Relaxed structures: Ta2O5

In Ta2O5, every Ta atom was replaced by V or Nb. Each began in the structure of Ta2O5, and the atoms and the lattice relaxed within its symmetry.

Ta2O5 (C2/c), relaxed in optB88-vdW (CP2K):
{"group": "C2/c", "cell": {"a": 12.82, "b": 4.855, "c": 5.524, "beta": 103.9}, "sites": [["O", "4e", 0, 0.099, 0.25], ["O", "8f", 0.109, 0.4434, 0.9728], ["O", "8f", 0.2048, 0.0714, 0.6274], ["Ta", "8f", 0.1398, 0.2464, 0.2664]]}

V2O5 (C2/c), relaxed in optB88-vdW (CP2K):
{"group": "C2/c", "cell": {"a": 11.95, "b": 4.682, "c": 5.356, "beta": 104.02}, "sites": [["O", "4e", 0, 0.1107, 0.25], ["O", "8f", 0.1084, 0.4359, 0.9763], ["O", "8f", 0.204, 0.071, 0.6329], ["V", "8f", 0.1411, 0.2381, 0.2399]]}

Nb2O5 (C2/c), relaxed in optB88-vdW (CP2K):
{"group": "C2/c", "cell": {"a": 12.881, "b": 4.919, "c": 5.609, "beta": 104.84}, "sites": [["Nb", "8f", 0.1398, 0.2411, 0.2489], ["O", "4e", 0, 0.0997, 0.25], ["O", "8f", 0.1084, 0.4432, 0.968], ["O", "8f", 0.2055, 0.0723, 0.6279]]}

V2O5 (C2/c), held on the lattice of Ta2O5, relaxed in r2SCAN (VASP):
{"group": "C2/c", "cell": {"a": 12.845, "b": 4.873, "c": 5.542, "beta": 103.81}, "sites": [["O", "4e", 0, 0.1432, 0.25], ["O", "8f", 0.1184, 0.4558, 0.0097], ["O", "8f", 0.1939, 0.0416, 0.6356], ["V", "8f", 0.1363, 0.2394, 0.2443]]}

V2O5 (C2/c), held on the lattice of Ta2O5, relaxed in PBEsol (VASP):
{"group": "C2/c", "cell": {"a": 12.838, "b": 4.872, "c": 5.528, "beta": 103.69}, "sites": [["O", "4e", 0, 0.1494, 0.25], ["O", "8f", 0.12, 0.4592, 0.0112], ["O", "8f", 0.1939, 0.04, 0.637], ["V", "8f", 0.1368, 0.2422, 0.2464]]}

V2O5 (C2/c), held on the lattice of Ta2O5, relaxed in optB88-vdW (CP2K):
{"group": "C2/c", "cell": {"a": 12.821, "b": 4.856, "c": 5.525, "beta": 103.89}, "sites": [["O", "4e", 0, 0.1333, 0.25], ["O", "8f", 0.1161, 0.4474, 0.005], ["O", "8f", 0.1972, 0.0539, 0.6323], ["V", "8f", 0.1378, 0.2327, 0.2445]]}
